Computed properties of ScInWO6 (P-31c)

The starting structure is a calculated one from the Alexandria database (agm005080682).

How was it computed?
The DFT code relaxed the cell in HSE06, with the DFT code's soft PAW datasets, plane waves to 420 eV, Gaussian smearing of 0.02 eV. A copy was also relaxed with r2SCAN and the machine-learned potential MACE-MPA-0+D3(BJ).

Computing times, on virtual CPUs of a shared Intel Xeon server
Method | k-points | One run
HSE06 | 5×5×3 | 3.1 min on 2 CPUs
r2SCAN | 5×5×3 | 1.8 min on 1 CPU
r2SCAN+D3(BJ)-ATM | 5×5×3 | 54 s on 1 CPU
DD-RSH-CAM | 3×3×2 | 3.7 min on 1 CPU
MACE-MPA-0+D3(BJ) | n/a | 1.3 s on 1 CPU
One run is the wall time to compute the 18-atom cell from scratch, at fixed geometry with those k-points, plus any analysis of its bands, orbitals and charges, which differs between methods. One run of DD-RSH-CAM leaves out the run for its permittivity.

Spin-orbit coupling is left out of the properties listed below, though the crystal holds W.

Where are the atoms?
The crystal is trigonal (P-31c). Its primitive cell in extended XYZ format, in Å:
18
Lattice="5.2137 0 0 -2.6069 4.5152 0 0 0 9.1002" pbc="T T T"
O -0.807 1.635 5.774
O 3.414 2.881 3.326
O 1.595 2.999 5.774
O 1.012 1.516 3.326
O -0.788 4.396 5.774
O 3.395 0.119 3.326
O 0.788 4.396 7.876
O 1.819 0.119 1.224
O 0.807 1.635 7.876
O 1.8 2.881 1.224
O -1.595 2.999 7.876
O 4.201 1.516 1.224
Sc 0 3.01 2.275
Sc 2.607 1.505 6.825
In 0 0 0
In 0 0 4.55
W 2.607 1.505 2.275
W 0 3.01 6.825

What does the calculation predict?
Property | HSE06 | r2SCAN | MACE-MPA-0+D3(BJ)
Band gap (eV) | 4.11 | 3.06 | n/a
Formation energy (eV/atom) | −2.418 | −2.606 | n/a
Volume per atom (Å³) | 11.90 | 11.93 | 12.22
Bulk modulus (GPa) | n/a | n/a | 157
Harmonic-mean electron mass (m_e) | n/a | 1.125 | n/a

In HSE06 the gap is indirect. The hybrid DD-RSH-CAM in a DFT program disagrees on the band gap, giving 5.17 eV.

What is known of its stability?
At 0 K, HSE06 finds no imaginary vibration at the zone centre.